LaGd3O6 (P3m1)

The starting structure is that of Gd2O3 (P-3m1), with 1/4 of the Gd replaced by La in one ordered arrangement.

Method
PBE: plane-wave DFT (our DFT code), gave the structure
HSEsol: hybrid DFT (our DFT code), at the PBE geometry
RPBE+U: plane-wave DFT (VASP; U = 6 eV on Gd f), at the PBE geometry

Computing times, on virtual CPUs of a shared Intel Xeon (Granite Rapids) server
Method | k-points | One run
PBE (our DFT code) | 8×8×2 | 1.8 min on 2 CPUs
RPBE+U (VASP) | 8×8×2 | not given
r2SCAN+rVV10 (our DFT code) | 8×8×2 | 2.4 min on 2 CPUs
HSEsol (our DFT code) | 5×5×1 | 2.4 min on 2 CPUs
One run is the wall time to compute the 10-atom cell from scratch, at fixed geometry with those k-points, plus any analysis of its bands, orbitals and charges, which differs between methods.

PBE: Without U the 4f levels lie too near the Fermi level. HSEsol: An open 4f shell can settle in one of several states, which need not be the lowest. RPBE+U: An open 4f shell can settle in one of several states. Bulk LaGd3O6 was computed with parallel spins. At its relaxed geometry under PBE, the lower of two antiparallel starts ends within 15 meV per magnetic atom, so the true order is left open.

Structure
The crystal is trigonal (P3m1). Its primitive cell in extended XYZ format, in Å:
10
Lattice="3.795 0 0 -1.8975 3.2866 0 0 0 12.0289" pbc="T T T"
O 0 0 11.968
O 1.898 1.096 2.223
O 0 2.191 3.997
O 0 0 6.081
O 1.898 1.096 8.127
O 0 2.191 9.859
La 0 2.191 1.447
Gd 1.898 1.096 4.555
Gd 1.898 1.096 10.424
Gd 0 2.191 7.478

Properties
Method | Band gap (eV) | Formation energy (eV/atom) | Spin moment per atom (μB) | Volume per atom (Å³)
PBE | 2.91 | −3.396 | 2.10 | 15.00
HSEsol | 5.28 | n/a | 2.10 | n/a
RPBE+U | 3.89 | n/a | 2.10 | n/a

In PBE the valence edge is mainly O p; the conduction edge is mainly Gd f.

Stability
At 0 K, the machine-learned potential MACE-MPA-0 finds no imaginary vibration in a supercell of 40 atoms.